Relaxed structures: Fe6CSi2

In Fe6CSi2, the spins of the Fe atoms were started parallel, alternating in sign from one plane of Fe to the next, or absent. Indices refer to the conventional cell of the ordered crystal (P-62m). The atoms, the lattice and the sizes of the moments relaxed in each state.

Fe6CSi2 (P-62m), spins ferromagnetic, relaxed in PBEsol:
{"group": "P-62m", "cell": {"a": 6.114, "c": 2.822}, "sites": [["C", "1b", 0, 0, 0.5], ["Fe", "3f", 0, 0.7642, 0], ["Fe", "3g", 0, 0.3925, 0.5], ["Si", "2c", "1/3", "2/3", 0]]}

Fe6CSi2 (P-62m), spins ferromagnetic, relaxed in HSE06:
{"group": "P-62m", "cell": {"a": 6.186, "c": 2.951}, "sites": [["C", "1b", 0, 0, 0.5], ["Fe", "3f", 0, 0.767, 0], ["Fe", "3g", 0, 0.3953, 0.5], ["Si", "2c", "1/3", "2/3", 0]]}

Fe6CSi2 (P-62m), no spin, relaxed in r2SCAN:
{"group": "P-62m", "cell": {"a": 6.262, "c": 2.572}, "sites": [["C", "1b", 0, 0, 0.5], ["Fe", "3f", 0, 0.7676, 0], ["Fe", "3g", 0, 0.3991, 0.5], ["Si", "2c", "1/3", "2/3", 0]]}

Fe6CSi2 (P-62m), no spin, relaxed in PBEsol:
{"group": "P-62m", "cell": {"a": 6.254, "c": 2.566}, "sites": [["C", "1b", 0, 0, 0.5], ["Fe", "3f", 0, 0.7676, 0], ["Fe", "3g", 0, 0.3972, 0.5], ["Si", "2c", "1/3", "2/3", 0]]}

Fe6CSi2 (P-62m), no spin, relaxed in HSE06:
{"group": "P-62m", "cell": {"a": 6.251, "c": 2.543}, "sites": [["C", "1b", 0, 0, 0.5], ["Fe", "3f", 0, 0.7699, 0], ["Fe", "3g", 0, 0.4006, 0.5], ["Si", "2c", "1/3", "2/3", 0]]}
